Relaxed structures: Sr2IrBiO6

In Sr2IrBiO6, every Sr atom was replaced by Ca or Pb. Each began in the structure of Sr2IrBiO6, and the atoms and the lattice relaxed within its symmetry.

Sr2IrBiO6 (P-1), spin-polarized, not the ground state, relaxed in HSE06 (doubtful):
{"group": "P-1", "cell": {"a": 5.748, "b": 5.854, "c": 5.869, "alpha": 91.19, "beta": 118.55, "gamma": 119.08}, "sites": [["Bi", "1a", 0, 0, 0], ["Ir", "1g", 0, 0.5, 0.5], ["O", "2i", 0.0249, 0.7993, 0.3343], ["O", "2i", 0.0882, 0.7133, 0.8173], ["O", "2i", 0.4683, 0.6723, 0.6837], ["Sr", "2i", 0.4875, 0.2512, 0.7254]]}

Ca2IrBiO6 (started in R-3), relaxed in r2SCAN:
{"group": "P-1", "cell": {"a": 5.633, "b": 5.638, "c": 5.639, "alpha": 62.67, "beta": 62.68, "gamma": 62.69}, "sites": [["Bi", "1a", 0, 0, 0], ["Ca", "2i", 0.2738, 0.2742, 0.274], ["Ir", "1h", 0.5, 0.5, 0.5], ["O", "2i", 0.1585, 0.7059, 0.3805], ["O", "2i", 0.2931, 0.6193, 0.8415], ["O", "2i", 0.3811, 0.1582, 0.7062]]}

Ca2IrBiO6 (started in R-3), relaxed in HSE06 (doubtful: the run may have ended in a false, metastable or unconverged electronic or spin state):
{"group": "P-1", "cell": {"a": 5.554, "b": 5.554, "c": 5.558, "alpha": 62.14, "beta": 62.12, "gamma": 62.16}, "sites": [["Bi", "1a", 0, 0, 0], ["Ca", "2i", 0.2701, 0.2706, 0.2707], ["Ir", "1h", 0.5, 0.5, 0.5], ["O", "2i", 0.1522, 0.7298, 0.3594], ["O", "2i", 0.2691, 0.6399, 0.8482], ["O", "2i", 0.36, 0.1515, 0.7299]]}

Pb2IrBiO6 (started in R-3), relaxed in r2SCAN:
{"group": "P-1", "cell": {"a": 5.745, "b": 5.746, "c": 5.747, "alpha": 63.59, "beta": 63.6, "gamma": 63.6}, "sites": [["Bi", "1a", 0, 0, 0], ["Ir", "1h", 0.5, 0.5, 0.5], ["O", "2i", 0.183, 0.3597, 0.6928], ["O", "2i", 0.3069, 0.8168, 0.6403], ["O", "2i", 0.3598, 0.693, 0.183], ["Pb", "2i", 0.2667, 0.2668, 0.2668]]}

Ca2IrBiO6 (P-1), held on the lattice of Sr2IrBiO6, spin-polarized, relaxed in PBEsol:
{"group": "P-1", "cell": {"a": 5.672, "b": 5.779, "c": 5.89, "alpha": 61.75, "beta": 61.82, "gamma": 60.8}, "sites": [["Bi", "1a", 0, 0, 0], ["Ca", "2i", 0.279, 0.2748, 0.2851], ["Ir", "1h", 0.5, 0.5, 0.5], ["O", "2i", 0.163, 0.38, 0.6919], ["O", "2i", 0.2904, 0.839, 0.618], ["O", "2i", 0.3906, 0.6975, 0.1622]]}

Ca2IrBiO6 (P-1), held on the lattice of Sr2IrBiO6, spin-polarized, relaxed in HSE06 (doubtful):
{"group": "P-1", "cell": {"a": 5.783, "b": 5.817, "c": 5.897, "alpha": 91.07, "beta": 118.95, "gamma": 119.04}, "sites": [["Bi", "1a", 0, 0, 0], ["Ca", "2i", 0.4505, 0.7274, 0.2917], ["Ir", "1g", 0, 0.5, 0.5], ["O", "2i", 0.09, 0.6985, 0.8285], ["O", "2i", 0.1269, 0.8358, 0.3765], ["O", "2i", 0.4595, 0.6238, 0.6951]]}
